Relaxed structures: AlB2N3

Biaxial strain was applied to AlB2N3 in the (0001) plane. Positive strain is tensile. The atoms and the rest of the lattice relaxed, so that the only stress is the imposed one.

AlB2N3 (P63mc), relaxed in LDA (VASP):
{"group": "P6_3mc", "cell": {"a": 2.724, "c": 13.544}, "sites": [["Al", "2b", "1/3", "2/3", 0.1676], ["B", "2b", "1/3", "2/3", 0.4903], ["B", "2b", "1/3", "2/3", 0.8369], ["N", "2b", "1/3", "2/3", 0.0287], ["N", "2b", "1/3", "2/3", 0.3762], ["N", "2b", "1/3", "2/3", 0.7254]]}

AlB2N3 (P63mc), -0.5% biaxial strain in the (0001) plane, relaxed in LDA (VASP):
{"group": "P6_3mc", "cell": {"a": 2.711, "c": 13.561}, "sites": [["Al", "2b", "1/3", "2/3", 0.1673], ["B", "2b", "1/3", "2/3", 0.4903], ["B", "2b", "1/3", "2/3", 0.837], ["N", "2b", "1/3", "2/3", 0.0286], ["N", "2b", "1/3", "2/3", 0.3762], ["N", "2b", "1/3", "2/3", 0.7256]]}

AlB2N3 (P63mc), +0.5% biaxial strain in the (0001) plane, relaxed in LDA (VASP):
{"group": "P6_3mc", "cell": {"a": 2.738, "c": 13.528}, "sites": [["Al", "2b", "1/3", "2/3", 0.1678], ["B", "2b", "1/3", "2/3", 0.4904], ["B", "2b", "1/3", "2/3", 0.8369], ["N", "2b", "1/3", "2/3", 0.0287], ["N", "2b", "1/3", "2/3", 0.3761], ["N", "2b", "1/3", "2/3", 0.7252]]}

AlB2N3 (P63mc), +1% biaxial strain in the (0001) plane, relaxed in LDA (VASP):
{"group": "P6_3mc", "cell": {"a": 2.752, "c": 13.511}, "sites": [["Al", "2b", "1/3", "2/3", 0.168], ["B", "2b", "1/3", "2/3", 0.4904], ["B", "2b", "1/3", "2/3", 0.8368], ["N", "2b", "1/3", "2/3", 0.0288], ["N", "2b", "1/3", "2/3", 0.3761], ["N", "2b", "1/3", "2/3", 0.725]]}

AlB2N3 (P63mc), +1% biaxial strain in the (0001) plane, other dimensions held, relaxed in LDA (VASP):
{"group": "P6_3mc", "cell": {"a": 2.752, "c": 13.544}, "sites": [["Al", "2b", "1/3", "2/3", 0.168], ["B", "2b", "1/3", "2/3", 0.4904], ["B", "2b", "1/3", "2/3", 0.8368], ["N", "2b", "1/3", "2/3", 0.0288], ["N", "2b", "1/3", "2/3", 0.3761], ["N", "2b", "1/3", "2/3", 0.725]]}
